Relaxed structures: Ga4Sn2TeS

In Ga4Sn2TeS, every Ga atom was replaced by Al or In. Each began in the structure of Ga4Sn2TeS, and the atoms and the lattice relaxed within its symmetry.

Ga4Sn2TeS (I-4), relaxed in r2SCAN (our DFT code):
{"group": "I-4", "cell": {"a": 6.014, "c": 12.119}, "sites": [["Ga", "8g", 0.2291, 0.2517, 0.8676], ["S", "2d", 0, 0.5, 0.75], ["Sn", "2a", 0, 0, 0], ["Sn", "2c", 0, 0.5, 0.25], ["Te", "2b", 0, 0, 0.5]]}

Ga4Sn2TeS (I-4), relaxed in OFR2 (VASP):
{"group": "I-4", "cell": {"a": 5.96, "c": 11.995}, "sites": [["Ga", "8g", 0.2293, 0.2523, 0.8676], ["S", "2d", 0, 0.5, 0.75], ["Sn", "2a", 0, 0, 0], ["Sn", "2c", 0, 0.5, 0.25], ["Te", "2b", 0, 0, 0.5]]}

Al4Sn2TeS (I-4), relaxed in PBEsol (our DFT code):
{"group": "I-4", "cell": {"a": 6.0, "c": 12.072}, "sites": [["Al", "8g", 0.2278, 0.2567, 0.8669], ["S", "2d", 0, 0.5, 0.75], ["Sn", "2a", 0, 0, 0], ["Sn", "2c", 0, 0.5, 0.25], ["Te", "2b", 0, 0, 0.5]]}

Al4Sn2TeS (I-4), relaxed in OFR2 (VASP):
{"group": "I-4", "cell": {"a": 5.99, "c": 12.071}, "sites": [["Al", "8g", 0.2282, 0.2557, 0.867], ["S", "2d", 0, 0.5, 0.75], ["Sn", "2a", 0, 0, 0], ["Sn", "2c", 0, 0.5, 0.25], ["Te", "2b", 0, 0, 0.5]]}

Al4Sn2TeS (I-4), relaxed in HSE06 (our DFT code):
{"group": "I-4", "cell": {"a": 6.015, "c": 12.129}, "sites": [["Al", "8g", 0.2284, 0.2559, 0.8671], ["S", "2d", 0, 0.5, 0.75], ["Sn", "2a", 0, 0, 0], ["Sn", "2c", 0, 0.5, 0.25], ["Te", "2b", 0, 0, 0.5]]}

In4Sn2TeS (I-4), relaxed in PBEsol (our DFT code):
{"group": "I-4", "cell": {"a": 6.395, "c": 12.959}, "sites": [["In", "8g", 0.2306, 0.2503, 0.8677], ["S", "2d", 0, 0.5, 0.75], ["Sn", "2a", 0, 0, 0], ["Sn", "2c", 0, 0.5, 0.25], ["Te", "2b", 0, 0, 0.5]]}

In4Sn2TeS (I-4), relaxed in OFR2 (VASP):
{"group": "I-4", "cell": {"a": 6.381, "c": 12.959}, "sites": [["In", "8g", 0.231, 0.2489, 0.8679], ["S", "2d", 0, 0.5, 0.75], ["Sn", "2a", 0, 0, 0], ["Sn", "2c", 0, 0.5, 0.25], ["Te", "2b", 0, 0, 0.5]]}

In4Sn2TeS (I-4), relaxed in HSE06 (our DFT code):
{"group": "I-4", "cell": {"a": 6.406, "c": 13.086}, "sites": [["In", "8g", 0.2314, 0.2478, 0.8682], ["S", "2d", 0, 0.5, 0.75], ["Sn", "2a", 0, 0, 0], ["Sn", "2c", 0, 0.5, 0.25], ["Te", "2b", 0, 0, 0.5]]}

In4Sn2TeS (I-4), held on the lattice of Ga4Sn2TeS, relaxed in r2SCAN (our DFT code):
{"group": "I-4", "cell": {"a": 6.015, "c": 12.118}, "sites": [["In", "8g", 0.23, 0.2531, 0.8673], ["S", "2d", 0, 0.5, 0.75], ["Sn", "2a", 0, 0, 0], ["Sn", "2c", 0, 0.5, 0.25], ["Te", "2b", 0, 0, 0.5]]}

In4Sn2TeS (I-4), held on the lattice of Ga4Sn2TeS, relaxed in PBEsol (our DFT code):
{"group": "I-4", "cell": {"a": 5.999, "c": 12.04}, "sites": [["In", "8g", 0.2298, 0.2542, 0.8672], ["S", "2d", 0, 0.5, 0.75], ["Sn", "2a", 0, 0, 0], ["Sn", "2c", 0, 0.5, 0.25], ["Te", "2b", 0, 0, 0.5]]}

In4Sn2TeS (I-4), held on the lattice of Ga4Sn2TeS, relaxed in OFR2 (VASP):
{"group": "I-4", "cell": {"a": 5.959, "c": 11.998}, "sites": [["In", "8g", 0.2302, 0.2534, 0.8674], ["S", "2d", 0, 0.5, 0.75], ["Sn", "2a", 0, 0, 0], ["Sn", "2c", 0, 0.5, 0.25], ["Te", "2b", 0, 0, 0.5]]}

In4Sn2TeS (I-4), held on the lattice of Ga4Sn2TeS, relaxed in HSE06 (our DFT code):
{"group": "I-4", "cell": {"a": 6.027, "c": 12.149}, "sites": [["In", "8g", 0.2301, 0.2535, 0.8674], ["S", "2d", 0, 0.5, 0.75], ["Sn", "2a", 0, 0, 0], ["Sn", "2c", 0, 0.5, 0.25], ["Te", "2b", 0, 0, 0.5]]}
